Relaxed structures: In3GaAs4

In In3GaAs4, one In atom in 12 (site 2 of 4) was replaced by Ge or Cd. All runs used one cell of 32 atoms, in which the atoms and the lattice relaxed.

In3GaAs4 (Amm2), relaxed in r2SCAN:
{"group": "Amm2", "cell": {"a": 4.239, "b": 16.938, "c": 12.022}, "sites": [["As", "2a", 0, 0, 0.5076], ["As", "2a", 0, 0, 0.9826], ["As", "4d", 0, 0.2441, 0.995], ["As", "4e", 0.5, 0.1219, 0.2477], ["As", "4e", 0.5, 0.1279, 0.7619], ["Ga", "4d", 0, 0.1253, 0.8745], ["In", "2b", 0.5, 0, 0.1132], ["In", "2b", 0.5, 0, 0.6366], ["In", "4d", 0, 0.1247, 0.3758], ["In", "4e", 0.5, 0.2494, 0.125]]}

In3GaAs4 (Amm2), relaxed in PBEsol:
{"group": "Amm2", "cell": {"a": 4.226, "b": 16.898, "c": 11.983}, "sites": [["As", "2a", 0, 0, 0.5076], ["As", "2a", 0, 0, 0.9825], ["As", "4d", 0, 0.2443, 0.995], ["As", "4e", 0.5, 0.122, 0.2476], ["As", "4e", 0.5, 0.1279, 0.7619], ["Ga", "4d", 0, 0.1253, 0.8744], ["In", "2b", 0.5, 0, 0.1132], ["In", "2b", 0.5, 0, 0.6368], ["In", "4d", 0, 0.1246, 0.376], ["In", "4e", 0.5, 0.2495, 0.1251]]}

In3GaAs4 (Amm2), relaxed in r2SCAN+rVV10:
{"group": "Amm2", "cell": {"a": 4.221, "b": 16.866, "c": 11.972}, "sites": [["As", "2a", 0, 0, 0.5078], ["As", "2a", 0, 0, 0.9822], ["As", "4d", 0, 0.2441, 0.9949], ["As", "4e", 0.5, 0.1218, 0.2477], ["As", "4e", 0.5, 0.128, 0.7621], ["Ga", "4d", 0, 0.1253, 0.8744], ["In", "2b", 0.5, 0, 0.1129], ["In", "2b", 0.5, 0, 0.6369], ["In", "4d", 0, 0.1246, 0.3759], ["In", "4e", 0.5, 0.2494, 0.125]]}

Ge substituting for In (site 2 of 4) in In3GaAs4 (Amm2), 1 in 12, relaxed in r2SCAN:
32
Lattice="-8.4767 0 0 4.2383 -8.4619 5.992 -4.2383 8.465 5.9964" pbc="T T T"
As -4.238 0.001 0.176
As 0 -0.005 0.202
Ga 0 -2.119 1.502
Ga -8.477 2.108 1.515
Ga -4.238 2.11 1.529
As -6.356 -2.162 2.847
As -2.12 -2.162 2.847
As -6.369 2.142 2.871
As -2.108 2.142 2.871
In -6.372 -0.025 4.383
In -2.104 -0.025 4.383
In -2.11 -4.213 4.518
In 2.11 -4.213 4.518
In -6.343 4.248 4.471
In -2.134 4.248 4.471
As -4.238 0.01 5.906
As 0 -0.087 5.997
As -8.477 4.342 6.021
As -4.238 4.339 6.046
As -4.238 -4.345 6.056
As 0 -4.25 6.131
In -4.238 -2.115 7.455
Ge 0 -2.117 7.499
In -8.477 2.127 7.497
In -4.238 2.122 7.483
Ga -8.477 6.351 7.484
As -6.423 -2.061 8.939
As -2.053 -2.061 8.939
As -6.347 2.092 9.033
As -2.129 2.092 9.033
In -6.373 -0.001 10.607
In -2.104 -0.001 10.607

Ge substituting for In (site 2 of 4) in In3GaAs4 (Amm2), 1 in 12, relaxed in PBEsol:
32
Lattice="-8.4595 0 0 4.2298 -8.433 5.9677 -4.2298 8.4343 5.9694" pbc="T T T"
As -4.23 0.001 0.167
As 0 -0.006 0.202
Ga 0 -2.114 1.499
Ga -8.46 2.099 1.513
Ga -4.23 2.1 1.527
As -6.342 -2.156 2.832
As -2.117 -2.156 2.832
As -6.356 2.13 2.858
As -2.103 2.13 2.858
In -6.36 -0.03 4.366
In -2.099 -0.03 4.366
In -6.327 4.228 4.449
In -2.133 4.228 4.449
In -6.355 -4.192 4.503
In -2.105 -4.192 4.503
As -4.23 0.011 5.879
As -4.23 -4.331 6.03
As 0 -0.086 5.974
As -8.46 4.325 5.986
As -4.23 4.319 6.019
As 0 -4.232 6.109
In -4.23 -2.108 7.421
Ga -8.46 6.327 7.45
Ge 0 -2.109 7.467
In -8.46 2.123 7.467
In -4.23 2.113 7.452
As -6.413 -2.055 8.9
As -2.047 -2.055 8.9
As -6.334 2.087 8.996
As -2.126 2.087 8.996
In -6.364 -0.002 10.562
In -2.096 -0.002 10.562

Ge substituting for In (site 2 of 4) in In3GaAs4 (Amm2), 1 in 12, relaxed in r2SCAN+rVV10:
32
Lattice="-8.4416 0 0 4.2208 -8.4256 5.9656 -4.2208 8.4287 5.97" pbc="T T T"
As -4.221 0.001 0.178
As 0 -0.005 0.204
Ga 0 -2.112 1.496
Ga -8.442 2.099 1.509
Ga -4.221 2.101 1.524
As -6.33 -2.155 2.833
As -2.111 -2.155 2.833
As -6.343 2.133 2.856
As -2.099 2.133 2.856
In -6.348 -0.026 4.362
In -2.094 -0.026 4.362
In -6.317 4.229 4.45
In -2.125 4.229 4.45
In -2.1 -4.194 4.499
In 2.1 -4.194 4.499
As -4.221 0.011 5.876
As -4.221 -4.327 6.029
As 0 -0.087 5.971
As -8.442 4.324 5.993
As -4.221 4.32 6.019
As 0 -4.232 6.107
In -4.221 -2.104 7.421
In -4.221 2.112 7.449
Ge 0 -2.108 7.466
In -8.442 2.119 7.463
Ga -8.442 6.322 7.452
As -6.397 -2.05 8.899
As -2.045 -2.05 8.899
As -6.321 2.082 8.994
As -2.121 2.082 8.994
In -6.346 -0.002 10.563
In -2.095 -0.002 10.563

Cd substituting for In (site 2 of 4) in In3GaAs4 (Amm2), 1 in 12, relaxed in r2SCAN:
32
Lattice="-8.4085 0 0 4.2043 -8.4781 6.0403 -4.2043 8.4803 6.0434" pbc="T T T"
As -8.409 0.008 0.216
As -4.204 -0.001 0.236
Ga -4.204 -2.126 1.526
Ga 0 -2.121 1.516
As -6.308 -2.166 2.892
As -2.101 -2.166 2.892
As -6.298 2.185 2.876
As -2.11 2.185 2.876
In -6.322 0.021 4.385
In -2.087 0.021 4.385
In -2.085 -4.268 4.525
In 2.085 -4.268 4.525
In -10.501 4.27 4.525
In -6.316 4.27 4.525
As 0 -0.008 5.945
As -4.204 -0.005 5.952
As -4.204 -4.33 6.104
As 0 -4.341 6.105
As -8.409 4.336 6.129
As -4.204 4.336 6.113
Ga 0 -6.337 7.534
Cd 0 -2.121 7.493
In -8.409 2.085 7.511
In -4.204 2.105 7.542
Ga -4.204 -6.343 7.561
In -4.204 -2.113 7.554
As -6.326 -2.061 9.102
As -2.082 -2.061 9.102
As -6.317 2.056 9.09
As -2.092 2.056 9.09
In -6.294 -0.014 10.713
In -2.115 -0.014 10.713

Cd substituting for In (site 2 of 4) in In3GaAs4 (Amm2), 1 in 12, relaxed in PBEsol:
32
Lattice="-8.3819 0 0 4.191 -8.4524 6.0185 -4.191 8.4534 6.02" pbc="T T T"
As -8.382 0.008 0.215
As -4.191 -0.001 0.234
Ga -4.191 -2.12 1.522
Ga 0 -2.115 1.511
As -6.288 -2.16 2.883
As -2.094 -2.16 2.883
As -6.278 2.179 2.866
As -2.103 2.179 2.866
In -6.302 0.021 4.369
In -2.08 0.021 4.369
In -2.079 -4.252 4.508
In 2.079 -4.252 4.508
In -10.468 4.257 4.507
In -6.296 4.257 4.507
As -4.191 -0.008 5.93
As 0 -0.02 5.928
As -4.191 -4.313 6.081
As 0 -4.316 6.087
As -8.382 4.32 6.104
As -4.191 4.319 6.088
Ga -4.191 -6.323 7.534
Ga 0 -6.315 7.507
In -4.191 -2.106 7.531
Cd 0 -2.114 7.466
In -8.382 2.077 7.481
In -4.191 2.096 7.512
As -6.317 -2.056 9.061
As -2.065 -2.056 9.061
As -6.297 2.048 9.057
As -2.085 2.048 9.057
In -6.274 -0.017 10.673
In -2.108 -0.017 10.673

Cd substituting for In (site 2 of 4) in In3GaAs4 (Amm2), 1 in 12, relaxed in r2SCAN+rVV10:
32
Lattice="-8.3692 0 0 4.1846 -8.4414 6.0158 -4.1846 8.444 6.0195" pbc="T T T"
As -8.369 0.008 0.22
As -4.185 -0.001 0.24
Ga -4.185 -2.119 1.52
Ga 0 -2.112 1.51
As -6.278 -2.158 2.879
As -2.091 -2.158 2.879
As -6.269 2.179 2.863
As -2.1 2.179 2.863
In -6.291 0.021 4.364
In -2.078 0.021 4.364
In -2.076 -4.247 4.506
In 2.076 -4.247 4.506
In -10.452 4.252 4.507
In -6.287 4.252 4.507
As -4.185 -0.005 5.926
As 0 -0.011 5.919
As -4.185 -4.31 6.08
As 0 -4.321 6.081
As -8.369 4.317 6.105
As -4.185 4.318 6.089
Ga -4.185 -6.314 7.531
Ga 0 -6.308 7.504
In -4.185 -2.102 7.524
Cd 0 -2.112 7.461
In -8.369 2.074 7.48
In -4.185 2.095 7.511
As -6.3 -2.05 9.065
As -2.07 -2.05 9.065
As -6.288 2.046 9.055
As -2.081 2.046 9.055
In -6.264 -0.013 10.674
In -2.105 -0.013 10.674
